Relaxed structures: IrRh2Al8

One point defect at a time was put into IrRh2Al8: Al vacancy (site 6 of 8); N interstitial. The perfect cell has 33 atoms. Its lattice was held, and the atoms relaxed.

IrRh2Al8 (P1), relaxed in r2SCAN:
33
Lattice="-1.4732 -4.1994 4.7975 -8.4118 2.0997 -0.067 1.4732 -8.3988 -4.7975" pbc="T T T"
Al -2.675 -8.406 -3.65
Al -0.031 -8.4 -2.774
Al -3.98 -6.3 -2.184
Ir -1.422 -6.302 -2.237
Al -7.426 -8.399 -1.393
Al -7.426 -4.199 -1.393
Rh -4.937 -8.398 -1.19
Rh -4.937 -4.199 -1.19
Al -2.433 -8.399 -1.035
Al -2.433 -4.199 -1.035
Al -5.892 -10.497 -0.228
Al -5.892 -6.298 -0.228
Al -5.892 -2.098 -0.228
Rh -0.03 -8.396 -0.133
Rh -0.03 -4.196 -0.133
Al -1.391 -10.497 0.404
Al -1.391 -6.298 0.404
Al -1.391 -2.098 0.404
Al -4.149 -8.406 1.148
Al -4.149 -4.206 1.148
Al -7.114 -8.394 1.23
Al -7.114 -4.195 1.23
Al -7.114 0.004 1.23
Al -1.504 -8.4 2.024
Al -1.504 -4.2 2.024
Al -5.453 -6.3 2.613
Ir -2.895 -6.302 2.561
Al -5.453 -2.101 2.613
Ir -2.895 -2.102 2.561
Al -8.899 -4.199 3.405
Rh -6.41 -4.199 3.608
Al -3.906 -4.199 3.763
Rh -1.503 -4.196 4.664

IrRh2Al8 (P1), relaxed in PBEsol:
33
Lattice="-1.488 -4.1651 4.875 -8.3532 2.0827 -0.0241 1.4882 -8.3301 -4.8749" pbc="T T T"
Al -2.539 -8.331 -3.769
Al 0.07 -8.331 -2.761
Ir -1.427 -6.249 -2.371
Al -3.962 -6.247 -2.203
Al -7.419 -8.329 -1.277
Al -7.419 -4.164 -1.277
Rh -4.896 -8.33 -1.185
Rh -4.896 -4.165 -1.185
Al -2.364 -8.331 -1.133
Al -2.364 -4.166 -1.133
Al -5.83 -10.412 -0.193
Al -5.83 -6.247 -0.193
Al -5.83 -2.082 -0.193
Rh 0.004 -8.329 -0.015
Rh 0.004 -4.164 -0.015
Al -1.464 -10.413 0.365
Al -1.464 -6.247 0.365
Al -1.464 -2.082 0.365
Al -4.027 -8.331 1.106
Al -4.027 -4.166 1.106
Al -7.177 -8.329 1.358
Al -7.177 -4.164 1.358
Al -7.177 0.001 1.358
Al -1.418 -8.331 2.114
Al -1.418 -4.166 2.114
Ir -2.915 -6.249 2.504
Ir -2.915 -2.084 2.504
Al -5.45 -6.247 2.672
Al -5.45 -2.082 2.672
Al -8.907 -4.164 3.598
Rh -6.384 -4.165 3.69
Al -3.852 -4.166 3.742
Rh -1.484 -4.164 4.86

A neutral Al vacancy (site 6 of 8) in IrRh2Al8 (P1), 33-atom cell, relaxed in r2SCAN:
32
Lattice="-1.4732 -4.1994 4.7975 -8.4118 2.0997 -0.067 1.4732 -8.3988 -4.7975" pbc="T T T"
Al -2.951 -8.259 -3.615
Al -0.135 -8.62 -2.877
Ir -1.386 -6.264 -2.192
Al -3.932 -6.158 -2.158
Rh -4.849 -8.388 -1.452
Al -7.445 -4.27 -1.426
Al -7.394 -8.441 -1.26
Al -2.37 -8.388 -1.065
Rh -4.982 -4.165 -1.005
Al -2.411 -4.046 -1.007
Al -5.956 -2.012 -0.359
Rh -0.032 -4.186 -0.264
Al -5.899 -10.471 -0.208
Rh -0.034 -8.435 -0.154
Al -5.858 -6.387 -0.245
Al -1.352 -6.259 0.396
Al -1.386 -10.564 0.505
Al -4.124 -8.401 1.036
Al -7 -4.23 1.147
Al -7.694 -0.016 1.172
Al -4.079 -4.169 1.306
Al -7.079 -8.309 1.357
Al -1.44 -4.051 1.894
Al -1.469 -8.384 1.987
Ir -2.781 -6.278 2.498
Al -5.388 -6.354 2.565
Ir -2.866 -2.202 2.83
Al -5.323 -2.124 2.781
Al -8.847 -4.122 3.354
Rh -6.329 -4.209 3.531
Al -3.883 -4.467 3.965
Rh -1.523 -4.244 4.609

A neutral Al vacancy (site 6 of 8) in IrRh2Al8 (P1), 33-atom cell, relaxed in PBEsol:
32
Lattice="-1.488 -4.1651 4.875 -8.3532 2.0827 -0.0241 1.4882 -8.3301 -4.8749" pbc="T T T"
Al -2.878 -8.163 -3.685
Al -0.088 -8.555 -2.923
Ir -1.384 -6.184 -2.262
Al -3.925 -6.098 -2.19
Rh -4.8 -8.309 -1.435
Al -7.409 -4.268 -1.357
Al -7.326 -8.362 -1.221
Al -2.326 -8.323 -1.123
Rh -4.938 -4.136 -1.012
Al -2.385 -3.992 -1.03
Al -5.876 -2.001 -0.264
Al -5.826 -10.368 -0.191
Al -5.79 -6.333 -0.181
Rh -0.026 -4.171 -0.239
Rh -0.021 -8.392 -0.101
Al -1.415 -6.227 0.367
Al -1.485 -10.468 0.484
Al -4.02 -8.318 1.049
Al -7.033 -4.175 1.244
Al -4.032 -4.138 1.304
Al -7.63 0.001 1.271
Al -7.134 -8.261 1.434
Al -1.394 -4.033 1.938
Al -1.36 -8.32 2.063
Ir -2.775 -6.241 2.503
Al -5.403 -6.304 2.61
Al -5.33 -2.106 2.763
Ir -2.855 -2.2 2.874
Al -8.831 -4.084 3.519
Rh -6.313 -4.171 3.62
Al -3.863 -4.465 4.011
Rh -1.53 -4.178 4.733

A neutral N interstitial in IrRh2Al8 (P1), 33-atom cell, relaxed in r2SCAN:
34
Lattice="-1.4732 -4.1994 4.7975 -8.4118 2.0997 -0.067 1.4732 -8.3988 -4.7975" pbc="T T T"
Al -0.086 -8.277 -2.865
Al -3.8 -6.357 -2.305
Ir -1.274 -6.133 -2.153
Rh -4.736 -4.221 -1.564
Al -7.304 -8.295 -1.533
Al -7.274 -4.201 -1.386
Rh -4.842 -8.377 -1.293
Al -2.387 -8.262 -1.096
Al -2.266 -4.033 -1.072
Al -5.811 -6.211 -0.35
Al -6.056 -10.412 -0.244
Rh -0.035 -8.381 -0.23
Al -5.691 -2.349 -0.233
Rh -8.195 -2.184 -0.114
Al -1.532 -10.394 0.376
Al -1.404 -6.211 0.383
Al -1.208 -2.049 0.382
Al -4.081 -4.351 0.889
Al -7.244 -8.268 1.067
Al -4.208 -8.326 1.141
Al -7.004 -0.13 1.143
Al -4.247 -0.585 1.188
Al -7.278 -4.419 1.325
N -4.62 -2.566 1.393
Al -1.433 -4.122 1.948
Al -1.436 -8.293 2.022
Al -5.465 -6.173 2.47
Ir -2.923 -6.123 2.462
Ir -2.76 -1.988 2.62
Al -5.473 -2.213 3.003
Al -8.989 -4.12 3.403
Rh -6.559 -4.251 3.805
Al -4.004 -4.265 3.806
Rh -1.615 -4.039 4.525

A neutral N interstitial in IrRh2Al8 (P1), 33-atom cell, relaxed in PBEsol:
34
Lattice="-1.488 -4.1651 4.875 -8.3532 2.0827 -0.0241 1.4882 -8.3301 -4.8749" pbc="T T T"
Al 0.041 -8.193 -2.873
Al -3.81 -6.295 -2.347
Ir -1.268 -6.083 -2.211
Rh -4.723 -4.181 -1.539
Al -7.244 -8.234 -1.428
Rh -4.804 -8.307 -1.275
Al -7.247 -4.157 -1.29
Al -2.36 -8.198 -1.167
Al -2.243 -3.991 -1.12
Al -5.772 -6.176 -0.293
Al -5.968 -10.332 -0.165
Rh -0.058 -8.324 -0.195
Al -5.633 -2.309 -0.192
Rh -8.147 -2.16 -0.014
Al -1.651 -10.315 0.344
Al -1.456 -6.162 0.358
Al -1.249 -2.028 0.395
Al -4.025 -4.343 0.89
Al -4.143 -8.272 1.146
Al -7.326 -8.235 1.197
Al -4.116 -0.527 1.153
Al -6.963 -0.135 1.241
Al -7.268 -4.342 1.418
N -4.538 -2.551 1.426
Al -1.368 -4.104 2.024
Al -1.373 -8.239 2.063
Al -5.457 -6.135 2.513
Ir -2.896 -6.092 2.466
Ir -2.723 -1.961 2.638
Al -5.508 -2.184 2.972
Al -8.959 -4.109 3.575
Al -3.968 -4.214 3.777
Rh -6.514 -4.215 3.865
Rh -1.629 -3.991 4.641
